Relaxed structures from a DFT study of Ru on Al's site in Al2O3 (R-3c)

They can include metastable forms and reference structures, such as a clean host or a free molecule. Learned potentials proposed many of the starting structures, and made any amorphous part.

A periodic cell (Al75O114Ru, charge -4, atomic moments summing to 0.9 μB), relaxed in r2SCAN:
190
Lattice="7.1392 9.6176 4.3319 11.8987 -1.3739 -4.3319 -4.7595 10.9915 -4.3319" pbc="T T T"
O 5.228 9.735 -7.671
O 8.193 11.121 -7.63
Ru 7.142 9.007 -7.382
O 8.776 8.05 -6.725
Al 4.84 10.938 -6.262
Al 9.44 10.972 -6.257
Al 7.232 6.887 -6.185
O 8.803 4.132 -5.404
O 6.213 5.476 -5.421
O 11.012 5.452 -5.418
O 4.008 6.744 -5.409
O 1.648 8.349 -5.428
O 11.174 8.332 -5.438
O 3.826 9.6 -5.425
O 1.643 10.878 -5.42
O 11.182 10.89 -5.436
O 4.026 12.465 -5.425
O 8.786 12.521 -5.419
O 6.209 13.738 -5.407
O 10.98 13.758 -5.414
O 8.768 15.003 -5.424
O 6.34 10.936 -5.309
O 8.772 6.491 -5.215
O 6.402 8.236 -5.25
O 8.717 9.839 -5.124
Al 9.394 8.213 -4.906
Al 7.153 4.113 -4.58
Al 11.909 4.092 -4.582
Al 0.005 8.235 -4.588
Al 4.762 8.228 -4.553
Al 2.392 12.357 -4.587
Al 7.127 12.353 -4.555
Al 11.889 12.361 -4.59
Al 9.469 16.475 -4.584
Al 7.142 9.64 -4.213
Al 11.808 17.814 -4.167
Al 11.903 1.36 -4.076
Al 4.768 5.486 -4.1
Al 2.388 9.614 -4.106
Al 11.844 9.606 -4.097
Al 4.757 13.741 -4.09
Al 9.497 13.731 -4.1
Al 9.542 5.457 -3.993
Al -2.381 9.619 -3.995
O 7.986 0.032 -3.266
O 10.239 1.249 -3.25
O 12.627 2.87 -3.257
O 5.678 4.103 -3.263
O 3.114 5.374 -3.261
O 12.624 5.373 -3.252
O 0.783 6.95 -3.268
O -1.349 8.131 -3.289
O 3.296 8.235 -3.264
O 8.074 8.222 -3.279
O 12.807 8.237 -3.272
O 0.753 9.506 -3.254
O 3.114 11.11 -3.268
O 12.622 11.103 -3.268
O -1.564 11.174 -3.296
O 0.951 12.376 -3.262
O 10.433 12.361 -3.265
O 7.849 13.649 -3.256
O 12.62 13.614 -3.253
O -1.578 13.693 -3.265
O 12.656 16.407 -3.336
O 8.028 16.485 -3.257
O 10.184 17.732 -3.272
O 7.861 2.839 -3.25
O 10.444 4.079 -3.227
O 7.855 5.331 -3.203
O 5.46 6.937 -3.203
O 10.28 6.934 -3.218
O 5.476 9.494 -3.237
O 10.317 9.517 -3.162
O 7.821 11.147 -3.2
O 5.649 12.409 -3.21
O 3.109 13.641 -3.249
O 5.472 15.23 -3.245
O 10.201 15.205 -3.241
O 15.006 15.237 -3.219
Al 4.756 2.746 -2.419
Al 9.505 2.703 -2.392
Al 14.284 2.74 -2.415
Al -2.37 6.845 -2.362
Al 2.402 6.862 -2.417
Al 7.148 6.886 -2.418
Al 11.886 6.864 -2.407
Al 0.008 11.008 -2.414
Al 4.775 10.984 -2.423
Al 9.488 10.966 -2.431
Al 14.261 10.992 -2.429
Al 2.377 15.127 -2.401
Al 7.12 15.109 -2.407
Al 11.876 15.1 -2.406
Al 9.521 19.245 -2.422
Al 2.377 4.117 -1.952
Al 0.011 8.214 -1.953
Al 9.514 8.25 -2.02
Al 14.239 8.243 -1.965
Al 4.745 -0.01 -1.936
Al 7.141 4.124 -1.927
Al 11.888 4.107 -1.926
Al 4.781 8.258 -1.922
Al 7.13 12.348 -1.912
Al 16.675 12.328 -1.932
Al 2.379 12.371 -1.939
Al 11.882 12.355 -1.945
Al -0.013 16.515 -1.935
Al 4.751 16.52 -1.917
Al 9.507 16.482 -1.939
O 15.859 8.137 -1.153
O 4.074 1.516 -1.103
O 1.473 2.766 -1.121
O 6.236 2.754 -1.085
O -0.723 3.984 -1.081
O 4.044 4.026 -1.11
O 8.788 3.999 -1.075
O 1.66 5.598 -1.091
O 6.41 5.592 -1.08
O 11.165 5.583 -1.069
O 15.824 5.589 -1.133
O 8.604 6.847 -1.115
O 3.826 6.876 -1.094
O 13.328 6.867 -1.101
O 1.642 8.121 -1.101
O 6.415 8.125 -1.088
O 11.163 8.113 -1.075
O 3.977 9.738 -1.138
O 8.787 9.727 -1.096
O 13.516 9.729 -1.113
O 1.448 10.994 -1.104
O 6.186 11.001 -1.089
O 10.982 11.012 -1.076
O 15.71 10.975 -1.107
O 4.008 12.269 -1.084
O 8.807 12.285 -1.121
O 13.538 12.25 -1.095
O 11.164 13.845 -1.094
O 1.65 13.858 -1.093
O 6.404 13.851 -1.074
O 3.837 15.13 -1.076
O 8.59 15.111 -1.091
O 1.648 16.379 -1.086
O 6.414 16.362 -1.097
O 4.026 17.992 -1.056
O 6.238 19.222 -1.087
Al 4.76 5.505 -0.254
Al 2.359 9.619 -0.269
Al 11.872 9.612 -0.258
Al 16.578 9.604 -0.252
Al 9.512 13.733 -0.252
Al 2.441 1.436 -0.228
Al 9.507 5.503 -0.24
Al 4.752 13.742 -0.238
Al 2.306 17.914 -0.193
Al 7.136 9.622 -0.082
Al 4.795 2.767 0.232
Al 2.366 6.861 0.225
Al 7.141 6.885 0.221
Al 11.873 6.879 0.236
Al 4.743 10.992 0.204
Al 9.508 10.988 0.205
Al 14.244 10.997 0.225
Al 2.372 15.138 0.244
Al 7.141 15.105 0.242
O 5.453 6.74 1.032
O 7.894 8.302 1.034
O 3.071 8.355 1.037
O 5.58 9.62 0.957
O 10.465 9.618 1.05
O 3.074 10.892 1.046
O 7.892 10.954 0.973
O 5.5 4.243 1.078
O 3.288 5.491 1.062
O 8.056 5.497 1.083
O 10.238 6.761 1.091
O 12.627 8.352 1.074
O 12.619 10.884 1.073
O 5.473 12.471 1.085
O 10.257 12.483 1.064
O 3.288 13.742 1.067
O 8.057 13.74 1.075
O 5.488 14.986 1.084
Al 4.751 8.295 1.811
Al 9.474 8.284 1.911
Al 7.159 12.28 1.903
O 6.047 8.125 3.074
O 8.955 9.616 3.131
O 6.383 11.104 3.263
Al 7.195 9.478 3.35

A periodic cell (Al31O48Ru, charge +3, net moment 2 μB), relaxed in HSE06:
80
Lattice="-4.7595 -8.2436 0 -9.5189 0 0 -4.7595 -2.7479 -8.6638" pbc="T T T"
Al -9.566 -8.189 -8.468
Al -7.167 -4.218 -8.478
Al -11.818 -4.104 -8.477
Al -14.278 -8.246 -8.433
O -13.324 -9.633 -7.59
O -8.653 -9.64 -7.6
O -15.943 -8.362 -7.592
O -11.182 -8.384 -7.566
O -8.802 -6.763 -7.59
O -13.545 -6.739 -7.592
O -10.97 -5.48 -7.592
O -6.184 -5.501 -7.573
O -13.509 -4.165 -7.574
O -8.773 -4.246 -7.593
O -6.32 -2.717 -7.6
O -11.172 -2.611 -7.575
Al -7.166 -6.869 -6.744
Al -11.88 -6.839 -6.746
Al -9.496 -2.777 -6.749
Ru -4.76 -2.753 -6.674
Al -9.516 -5.497 -6.257
Al -16.535 -9.563 -6.249
Al -11.996 -9.517 -6.225
Al -14.293 -5.62 -6.24
O -8.007 -2.751 -5.463
O -14.954 -9.734 -5.408
O -10.284 -9.732 -5.396
O -7.879 -8.16 -5.44
O -12.653 -8.082 -5.401
O -15.223 -6.909 -5.404
O -10.449 -6.866 -5.421
O -12.639 -5.579 -5.441
O -7.863 -5.619 -5.42
O -10.238 -3.999 -5.422
O -5.465 -4.045 -5.403
O -12.8 -2.717 -5.437
Al -9.499 -8.189 -4.552
Al -14.279 -8.242 -4.531
Al -11.863 -4.165 -4.549
Al -7.195 -4.138 -4.546
Al -11.901 -6.877 -4.08
Al -7.128 -6.87 -4.081
Al -9.53 -2.741 -4.08
Al -4.781 -2.746 -3.902
O -10.963 -8.252 -3.263
O -11.178 -5.393 -3.251
O -6.41 -5.372 -3.259
O -8.605 -4.11 -3.255
O -3.839 -4.132 -3.259
O -11.184 -2.863 -3.262
O -4.015 -1.258 -3.255
O -6.213 -8.248 -3.238
O -13.552 -6.982 -3.237
O -8.775 -6.984 -3.25
O -6.434 -2.858 -3.242
O -8.79 -1.262 -3.244
Al -9.518 -5.497 -2.427
Al -4.768 -5.51 -2.418
Al -7.151 -1.357 -2.417
Al -2.363 -1.375 -2.42
Al -14.276 -8.244 -1.913
Al -9.504 -8.24 -1.921
Al -11.903 -4.141 -1.922
Al -7.152 -4.107 -1.918
O -7.844 -8.368 -1.066
O -12.619 -8.345 -1.071
O -10.22 -6.762 -1.09
O -5.506 -6.77 -1.056
O -12.838 -5.509 -1.074
O -8.076 -5.47 -1.093
O -10.262 -4.261 -1.094
O -5.498 -4.231 -1.096
O -3.113 -2.655 -1.102
O -7.871 -2.617 -1.066
O -10.422 -1.387 -1.054
O -5.666 -1.373 -1.101
Al -11.851 -6.86 -0.302
Al -7.179 -6.825 -0.306
Al -9.529 -2.809 -0.3
Al -4.762 -2.752 -0.246

A periodic cell (Al31O48Ru, charge +2, net moment 3 μB), relaxed in HSE06:
80
Lattice="-4.7595 -8.2436 0 -9.5189 0 0 -4.7595 -2.7479 -8.6638" pbc="T T T"
Al -9.553 -8.2 -8.464
Al -7.157 -4.177 -8.464
Al -11.84 -4.114 -8.464
Al -14.276 -8.245 -8.43
O -13.348 -9.626 -7.589
O -8.62 -9.602 -7.585
O -15.936 -8.356 -7.589
O -11.176 -8.373 -7.576
O -8.797 -6.76 -7.59
O -13.544 -6.749 -7.59
O -10.971 -5.489 -7.59
O -6.195 -5.496 -7.577
O -13.518 -4.221 -7.583
O -8.781 -4.241 -7.59
O -6.409 -2.665 -7.586
O -11.178 -2.619 -7.577
Al -11.881 -6.856 -6.746
Al -7.157 -6.866 -6.746
Al -9.51 -2.77 -6.746
Ru -4.755 -2.751 -6.684
Al -16.566 -9.573 -6.253
Al -11.98 -9.564 -6.252
Al -14.281 -5.596 -6.252
Al -9.517 -5.497 -6.26
O -14.973 -9.732 -5.41
O -10.285 -9.727 -5.397
O -12.642 -8.107 -5.41
O -7.875 -8.149 -5.43
O -15.213 -6.898 -5.41
O -10.444 -6.87 -5.422
O -12.633 -5.596 -5.429
O -7.864 -5.615 -5.422
O -10.243 -4.008 -5.422
O -5.47 -4.047 -5.399
O -8.042 -2.75 -5.43
O -12.795 -2.716 -5.4
Al -9.501 -8.2 -4.553
Al -11.865 -4.159 -4.553
Al -7.184 -4.133 -4.552
Al -14.276 -8.245 -4.545
Al -11.899 -6.878 -4.088
Al -7.129 -6.87 -4.088
Al -9.522 -2.743 -4.088
Al -4.758 -2.749 -3.941
O -10.966 -8.251 -3.26
O -8.778 -6.981 -3.251
O -11.172 -5.393 -3.251
O -6.408 -5.375 -3.26
O -8.6 -4.115 -3.251
O -11.176 -2.865 -3.26
O -6.212 -8.245 -3.245
O -13.548 -6.983 -3.245
O -3.832 -4.134 -3.248
O -6.419 -2.859 -3.246
O -8.789 -1.26 -3.245
O -4.02 -1.255 -3.248
Al -9.517 -5.497 -2.42
Al -4.763 -5.512 -2.416
Al -7.146 -1.363 -2.415
Al -2.362 -1.374 -2.416
Al -14.276 -8.245 -1.918
Al -9.506 -8.242 -1.921
Al -11.9 -4.134 -1.92
Al -7.145 -4.115 -1.921
O -7.854 -8.363 -1.077
O -12.622 -8.349 -1.072
O -10.228 -6.761 -1.091
O -5.495 -6.762 -1.072
O -12.828 -5.505 -1.077
O -8.068 -5.482 -1.091
O -10.254 -4.252 -1.091
O -5.491 -4.23 -1.094
O -7.868 -2.626 -1.077
O -3.109 -2.647 -1.093
O -10.432 -1.382 -1.072
O -5.671 -1.374 -1.094
Al -11.861 -6.863 -0.286
Al -7.161 -6.845 -0.286
Al -9.527 -2.784 -0.286
Al -4.757 -2.749 -0.244

A periodic cell (Al31O48Ru, charge +1, net moment 2 μB), relaxed in HSE06:
80
Lattice="-4.7595 -8.2436 0 -9.5189 0 0 -4.7595 -2.7479 -8.6638" pbc="T T T"
Al -7.157 -4.158 -8.45
Al -11.86 -4.12 -8.453
Al -14.273 -8.247 -8.428
Al -9.535 -8.213 -8.444
O -13.358 -9.621 -7.585
O -8.568 -9.547 -7.603
O -11.171 -8.368 -7.576
O -15.917 -8.343 -7.585
O -13.543 -6.765 -7.586
O -8.791 -6.749 -7.587
O -10.971 -5.495 -7.589
O -6.203 -5.495 -7.579
O -13.512 -4.28 -7.607
O -8.791 -4.237 -7.588
O -11.175 -2.628 -7.579
O -6.459 -2.649 -7.614
Al -11.886 -6.865 -6.745
Al -7.147 -6.863 -6.744
Al -9.516 -2.76 -6.745
Ru -4.755 -2.763 -6.687
Al -16.6 -9.58 -6.27
Al -11.951 -9.589 -6.263
Al -14.273 -5.562 -6.258
Al -9.517 -5.495 -6.261
O -14.988 -9.73 -5.414
O -10.279 -9.713 -5.38
O -12.634 -8.12 -5.413
O -7.868 -8.138 -5.422
O -15.205 -6.886 -5.411
O -10.442 -6.868 -5.419
O -12.626 -5.604 -5.421
O -7.867 -5.613 -5.418
O -5.486 -4.064 -5.374
O -10.246 -4.01 -5.419
O -12.788 -2.716 -5.388
O -8.052 -2.749 -5.422
Al -14.276 -8.245 -4.559
Al -9.504 -8.209 -4.558
Al -11.875 -4.149 -4.556
Al -7.173 -4.131 -4.558
Al -11.899 -6.877 -4.091
Al -7.13 -6.87 -4.09
Al -9.521 -2.744 -4.092
Al -4.763 -2.751 -3.984
O -10.97 -8.247 -3.253
O -8.783 -6.98 -3.252
O -11.169 -5.388 -3.253
O -8.6 -4.12 -3.253
O -11.172 -2.863 -3.254
O -6.213 -8.245 -3.248
O -13.547 -6.983 -3.248
O -6.41 -5.382 -3.249
O -3.831 -4.128 -3.244
O -6.417 -2.862 -3.241
O -8.79 -1.261 -3.249
O -4.026 -1.258 -3.247
Al -9.517 -5.498 -2.414
Al -4.758 -5.508 -2.409
Al -7.147 -1.37 -2.412
Al -2.369 -1.371 -2.412
Al -14.277 -8.246 -1.921
Al -9.516 -8.242 -1.923
Al -11.896 -4.127 -1.922
Al -7.141 -4.124 -1.922
O -12.625 -8.355 -1.078
O -7.866 -8.362 -1.091
O -10.24 -6.759 -1.089
O -5.486 -6.761 -1.079
O -12.82 -5.495 -1.09
O -8.063 -5.494 -1.088
O -10.247 -4.244 -1.091
O -5.489 -4.233 -1.087
O -7.865 -2.638 -1.091
O -3.109 -2.642 -1.089
O -10.437 -1.38 -1.08
O -5.676 -1.377 -1.091
Al -11.883 -6.861 -0.264
Al -7.147 -6.864 -0.269
Al -9.519 -2.771 -0.271
Al -4.759 -2.75 -0.241

A periodic cell (Al31O48Ru, net moment 1 μB), relaxed in HSE06:
80
Lattice="-4.7595 -8.2436 0 -9.5189 0 0 -4.7595 -2.7479 -8.6638" pbc="T T T"
Al -14.272 -8.243 -8.417
Al -9.521 -8.22 -8.428
Al -11.868 -4.124 -8.429
Al -7.147 -4.141 -8.429
O -13.372 -9.609 -7.574
O -8.528 -9.515 -7.62
O -11.163 -8.358 -7.571
O -15.903 -8.336 -7.575
O -13.539 -6.781 -7.575
O -8.78 -6.744 -7.579
O -10.961 -5.504 -7.58
O -6.206 -5.493 -7.572
O -13.485 -4.337 -7.619
O -8.795 -4.234 -7.579
O -11.167 -2.631 -7.573
O -6.52 -2.634 -7.617
Al -11.889 -6.87 -6.736
Al -7.132 -6.865 -6.735
Al -9.515 -2.749 -6.735
Ru -4.751 -2.75 -6.694
Al -16.635 -9.599 -6.264
Al -11.916 -9.609 -6.261
Al -14.266 -5.517 -6.263
Al -9.513 -5.495 -6.255
O -14.995 -9.728 -5.407
O -12.626 -8.127 -5.406
O -7.862 -8.131 -5.408
O -15.196 -6.875 -5.406
O -10.436 -6.864 -5.408
O -12.62 -5.609 -5.408
O -7.865 -5.611 -5.408
O -10.238 -4.012 -5.409
O -8.056 -2.748 -5.408
O -10.288 -9.688 -5.347
O -5.494 -4.07 -5.347
O -12.759 -2.727 -5.35
Al -14.272 -8.243 -4.564
Al -9.505 -8.217 -4.554
Al -11.875 -4.14 -4.554
Al -7.159 -4.127 -4.553
Al -11.895 -6.874 -4.086
Al -7.127 -6.868 -4.086
Al -9.516 -2.742 -4.087
Al -4.755 -2.747 -4.025
O -10.972 -8.237 -3.232
O -6.209 -8.242 -3.243
O -13.544 -6.981 -3.242
O -8.783 -6.976 -3.247
O -11.161 -5.384 -3.248
O -6.408 -5.387 -3.232
O -8.594 -4.122 -3.248
O -3.826 -4.121 -3.234
O -11.157 -2.859 -3.232
O -6.407 -2.862 -3.233
O -8.785 -1.258 -3.243
O -4.026 -1.256 -3.234
Al -9.512 -5.495 -2.402
Al -4.748 -5.5 -2.4
Al -7.14 -1.375 -2.4
Al -2.371 -1.367 -2.4
Al -14.272 -8.243 -1.913
Al -9.519 -8.241 -1.918
Al -11.888 -4.116 -1.918
Al -7.131 -4.127 -1.918
O -12.621 -8.357 -1.073
O -7.873 -8.356 -1.096
O -10.242 -6.755 -1.082
O -5.481 -6.759 -1.073
O -12.809 -5.484 -1.097
O -8.058 -5.497 -1.082
O -10.238 -4.235 -1.082
O -5.48 -4.233 -1.077
O -7.855 -2.647 -1.098
O -3.104 -2.636 -1.077
O -10.436 -1.373 -1.073
O -5.674 -1.375 -1.077
Al -11.89 -6.856 -0.247
Al -7.145 -6.872 -0.247
Al -9.502 -2.757 -0.247
Al -4.753 -2.747 -0.231

A periodic cell (Al31O48Ru, charge -1), relaxed in HSE06:
80
Lattice="-4.7595 -8.2436 0 -9.5189 0 0 -4.7595 -2.7479 -8.6638" pbc="T T T"
Al -14.278 -8.243 -8.411
Al -9.521 -8.235 -8.418
Al -11.889 -4.123 -8.418
Al -7.144 -4.128 -8.417
O -13.39 -9.602 -7.573
O -8.506 -9.492 -7.633
O -11.168 -8.35 -7.573
O -15.898 -8.331 -7.573
O -13.545 -6.794 -7.574
O -8.784 -6.742 -7.577
O -10.967 -5.507 -7.577
O -6.219 -5.497 -7.573
O -13.485 -4.374 -7.633
O -8.804 -4.234 -7.576
O -11.167 -2.636 -7.573
O -6.563 -2.619 -7.633
Al -11.904 -6.874 -6.732
Al -7.131 -6.872 -6.732
Al -9.519 -2.739 -6.732
Ru -4.759 -2.749 -6.649
Al -16.677 -9.623 -6.267
Al -11.884 -9.631 -6.267
Al -14.273 -5.476 -6.267
Al -9.518 -5.495 -6.255
O -15.003 -9.728 -5.407
O -12.631 -8.131 -5.407
O -7.868 -8.129 -5.403
O -15.2 -6.873 -5.407
O -10.442 -6.858 -5.402
O -12.623 -5.61 -5.403
O -7.876 -5.616 -5.402
O -10.237 -4.015 -5.403
O -8.064 -2.75 -5.403
O -10.322 -9.648 -5.302
O -5.52 -4.115 -5.301
O -12.712 -2.724 -5.301
Al -14.278 -8.244 -4.573
Al -9.515 -8.217 -4.547
Al -11.877 -4.138 -4.547
Al -7.163 -4.132 -4.547
Al -11.904 -6.874 -4.088
Al -7.131 -6.873 -4.088
Al -9.519 -2.74 -4.088
Al -4.759 -2.748 -4.097
O -10.985 -8.223 -3.212
O -6.214 -8.246 -3.242
O -13.551 -6.98 -3.242
O -8.791 -6.974 -3.247
O -11.163 -5.384 -3.247
O -6.423 -5.401 -3.213
O -8.601 -4.126 -3.247
O -3.829 -4.117 -3.229
O -11.146 -2.86 -3.212
O -6.409 -2.867 -3.229
O -8.789 -1.258 -3.242
O -4.038 -1.257 -3.23
Al -9.518 -5.496 -2.395
Al -4.751 -5.494 -2.399
Al -7.141 -1.382 -2.399
Al -2.385 -1.368 -2.399
Al -14.278 -8.243 -1.903
Al -9.53 -8.246 -1.919
Al -11.894 -4.11 -1.919
Al -7.13 -4.13 -1.919
O -12.626 -8.361 -1.075
O -7.887 -8.354 -1.108
O -10.25 -6.754 -1.081
O -5.485 -6.756 -1.075
O -12.809 -5.479 -1.108
O -8.063 -5.5 -1.08
O -10.241 -4.234 -1.08
O -5.483 -4.234 -1.072
O -7.859 -2.655 -1.108
O -3.111 -2.634 -1.072
O -10.445 -1.372 -1.075
O -5.683 -1.378 -1.072
Al -11.902 -6.852 -0.239
Al -7.151 -6.882 -0.239
Al -9.501 -2.753 -0.239
Al -4.759 -2.748 -0.227

A periodic cell (Al31O48Ru, charge -2, net moment 1 μB), relaxed in HSE06:
80
Lattice="-4.7595 -8.2436 0 -9.5189 0 0 -4.7595 -2.7479 -8.6638" pbc="T T T"
Al -14.26 -8.236 -8.407
Al -9.514 -8.228 -8.417
Al -11.892 -4.109 -8.418
Al -7.141 -4.13 -8.418
O -8.416 -9.366 -7.667
O -13.47 -4.409 -7.662
O -6.613 -2.617 -7.662
O -13.395 -9.598 -7.572
O -15.846 -8.306 -7.572
O -11.167 -8.344 -7.578
O -13.538 -6.797 -7.58
O -8.778 -6.721 -7.578
O -10.965 -5.504 -7.578
O -6.222 -5.493 -7.566
O -8.808 -4.227 -7.579
O -11.159 -2.631 -7.581
Al -11.916 -6.872 -6.735
Al -7.117 -6.884 -6.73
Ru -4.773 -2.764 -6.68
Al -9.52 -2.73 -6.733
Al -11.858 -9.65 -6.276
Al -16.716 -9.643 -6.282
Al -9.517 -5.497 -6.258
Al -14.288 -5.406 -6.247
O -15.007 -9.732 -5.409
O -12.632 -8.135 -5.411
O -7.868 -8.131 -5.399
O -15.205 -6.881 -5.405
O -10.443 -6.86 -5.406
O -12.618 -5.611 -5.407
O -7.888 -5.622 -5.392
O -10.233 -4.018 -5.404
O -8.065 -2.756 -5.401
O -10.347 -9.637 -5.277
O -12.685 -2.734 -5.285
O -5.539 -4.252 -5.109
Al -14.282 -8.243 -4.585
Al -9.517 -8.23 -4.552
Al -11.875 -4.139 -4.548
Al -7.186 -4.143 -4.523
Al -4.776 -2.781 -4.162
Al -11.907 -6.876 -4.097
Al -7.131 -6.877 -4.085
Al -9.523 -2.734 -4.093
O -8.799 -6.978 -3.251
O -11.154 -5.387 -3.259
O -6.214 -8.252 -3.242
O -10.994 -8.217 -3.205
O -13.556 -6.979 -3.249
O -8.613 -4.128 -3.246
O -3.812 -4.108 -3.218
O -11.134 -2.857 -3.203
O -6.419 -2.87 -3.215
O -8.789 -1.256 -3.244
O -4.047 -1.267 -3.239
O -6.462 -5.443 -3.136
Al -9.521 -5.499 -2.395
Al -4.749 -5.487 -2.408
Al -7.142 -1.387 -2.401
Al -2.395 -1.368 -2.408
Al -14.277 -8.242 -1.898
Al -9.535 -8.249 -1.933
Al -11.893 -4.098 -1.93
Al -7.126 -4.135 -1.911
O -12.621 -8.352 -1.078
O -7.894 -8.35 -1.132
O -10.245 -6.752 -1.091
O -5.474 -6.757 -1.066
O -12.798 -5.465 -1.147
O -8.071 -5.498 -1.071
O -10.24 -4.23 -1.088
O -5.478 -4.229 -1.065
O -7.858 -2.658 -1.121
O -3.11 -2.626 -1.07
O -10.446 -1.375 -1.076
O -5.683 -1.374 -1.071
Al -7.153 -6.885 -0.245
Al -11.889 -6.819 -0.249
Al -9.493 -2.76 -0.233
Al -4.758 -2.74 -0.223

A periodic cell (Al31O48Ru, charge -3), relaxed in HSE06:
80
Lattice="-4.7595 -8.2436 0 -9.5189 0 0 -4.7595 -2.7479 -8.6638" pbc="T T T"
Al -9.501 -8.269 -8.495
Al -14.279 -8.218 -8.394
Al -11.908 -4.115 -8.441
Al -7.148 -4.123 -8.426
O -6.641 -2.596 -7.661
O -13.423 -9.58 -7.562
O -8.489 -9.485 -7.614
O -15.89 -8.339 -7.574
O -11.18 -8.316 -7.607
O -13.544 -6.764 -7.564
O -8.786 -6.736 -7.593
O -10.965 -5.49 -7.602
O -6.239 -5.516 -7.602
O -13.502 -4.339 -7.645
O -8.814 -4.218 -7.583
O -11.175 -2.65 -7.583
Al -11.906 -6.841 -6.752
Al -7.113 -6.884 -6.743
Al -9.542 -2.719 -6.731
Ru -4.955 -2.861 -6.541
Al -16.727 -9.635 -6.277
Al -11.909 -9.576 -6.313
Al -9.489 -5.481 -6.267
Al -14.27 -5.351 -6.145
O -15.037 -9.74 -5.419
O -12.647 -8.099 -5.421
O -7.887 -8.112 -5.407
O -15.221 -6.93 -5.446
O -10.424 -6.837 -5.42
O -12.552 -5.587 -5.411
O -7.812 -5.549 -5.43
O -10.219 -4.016 -5.408
O -8.096 -2.699 -5.429
O -10.378 -9.564 -5.347
O -12.74 -2.76 -5.32
Al -6.811 -3.959 -5.04
Al -14.305 -8.257 -4.591
Al -9.528 -8.218 -4.57
O -5.263 -4.725 -4.493
Al -11.828 -4.11 -4.51
Al -11.902 -6.86 -4.103
Al -7.154 -6.838 -4.077
Al -9.454 -2.778 -4.069
Al -4.713 -2.809 -4.093
O -6.212 -8.265 -3.261
O -13.56 -6.961 -3.263
O -8.837 -6.986 -3.269
O -6.411 -2.871 -3.293
O -4.039 -1.265 -3.258
O -8.776 -1.244 -3.263
O -11.003 -8.222 -3.225
O -11.146 -5.393 -3.242
O -8.659 -4.124 -3.176
O -11.088 -2.835 -3.214
O -3.661 -4.002 -3.112
O -6.604 -5.649 -2.897
Al -4.833 -5.381 -2.697
Al -9.523 -5.498 -2.382
Al -7.139 -1.398 -2.425
Al -2.372 -1.37 -2.415
Al -7.188 -4.164 -2.01
Al -14.28 -8.208 -1.902
Al -9.542 -8.239 -1.945
Al -11.878 -4.111 -1.858
O -12.618 -8.357 -1.093
O -7.899 -8.338 -1.144
O -10.269 -6.767 -1.086
O -12.793 -5.481 -1.095
O -5.483 -4.219 -1.138
O -7.857 -2.649 -1.119
O -3.103 -2.6 -1.055
O -10.442 -1.365 -1.075
O -5.68 -1.378 -1.099
O -5.462 -6.817 -0.991
O -8.135 -5.485 -1.015
O -10.26 -4.226 -1.041
Al -7.15 -6.86 -0.286
Al -4.773 -2.763 -0.25
Al -11.914 -6.842 -0.233
Al -9.501 -2.75 -0.199

A periodic cell (Al31O48Ru, charge -4, net moment 1 μB), relaxed in HSE06:
80
Lattice="-4.7595 -8.2436 0 -9.5189 0 0 -4.7595 -2.7479 -8.6638" pbc="T T T"
Al -7.242 -4.137 -8.539
Al -14.27 -8.158 -8.433
Al -9.511 -8.233 -8.428
Al -11.905 -4.106 -8.338
O -8.467 -9.478 -7.662
O -6.369 -5.52 -7.686
O -6.672 -2.61 -7.688
O -13.4 -9.54 -7.61
O -11.165 -8.354 -7.583
O -15.874 -8.283 -7.608
O -13.537 -6.692 -7.568
O -8.771 -6.75 -7.618
O -10.906 -5.603 -7.641
O -8.841 -4.222 -7.629
O -11.093 -2.547 -7.637
Ru -4.772 -3.352 -7.403
Al -7.125 -6.857 -6.758
Al -9.506 -2.693 -6.761
Al -11.89 -6.903 -6.683
O -12.65 -4.273 -6.745
Al -11.838 -9.653 -6.257
Al -16.721 -9.611 -6.277
Al -9.515 -5.506 -6.316
Al -14.173 -5.464 -6.189
O -7.905 -8.074 -5.483
O -10.248 -4.029 -5.465
O -8.062 -2.788 -5.464
O -14.994 -9.728 -5.446
O -12.626 -8.2 -5.42
O -10.409 -6.874 -5.437
O -15.2 -6.845 -5.446
O -7.886 -5.586 -5.436
O -10.321 -9.676 -5.33
O -12.612 -5.823 -5.251
O -5.503 -4.11 -5.264
O -12.719 -2.497 -5.157
Al -12.007 -4.107 -4.905
Al -9.531 -8.245 -4.593
Al -7.146 -4.127 -4.564
Al -14.282 -8.261 -4.431
Al -4.771 -2.718 -4.235
Al -7.154 -6.865 -4.144
Al -9.548 -2.756 -4.123
Al -11.915 -6.891 -4.006
O -6.329 -8.254 -3.409
O -13.562 -6.982 -3.27
O -8.802 -6.949 -3.282
O -8.603 -4.128 -3.272
O -3.853 -4.139 -3.308
O -11.143 -2.892 -3.265
O -8.761 -1.342 -3.317
O -10.975 -8.227 -3.236
O -11.14 -5.416 -3.228
O -6.452 -5.414 -3.22
O -6.427 -2.86 -3.237
O -4.095 -1.219 -3.239
Al -2.393 -1.357 -2.572
Al -4.751 -5.55 -2.456
Al -9.526 -5.484 -2.418
Al -7.188 -1.358 -2.425
Al -11.913 -4.106 -2.066
Al -9.554 -8.248 -1.953
Al -7.135 -4.095 -1.947
O -10.62 -1.446 -1.276
O -12.468 -8.252 -1.188
O -3.197 -2.648 -1.169
O -7.932 -8.315 -1.145
O -10.212 -6.72 -1.106
O -5.527 -6.738 -1.059
O -12.814 -5.463 -1.146
O -8.063 -5.446 -1.085
O -5.498 -4.258 -1.115
O -10.244 -4.204 -1.102
O -7.883 -2.617 -1.081
O -5.698 -1.384 -1.088
Al -14.229 -8.348 -0.996
Al -4.79 -2.771 -0.291
Al -11.839 -6.785 -0.246
Al -7.218 -6.849 -0.246
Al -9.603 -2.671 -0.226
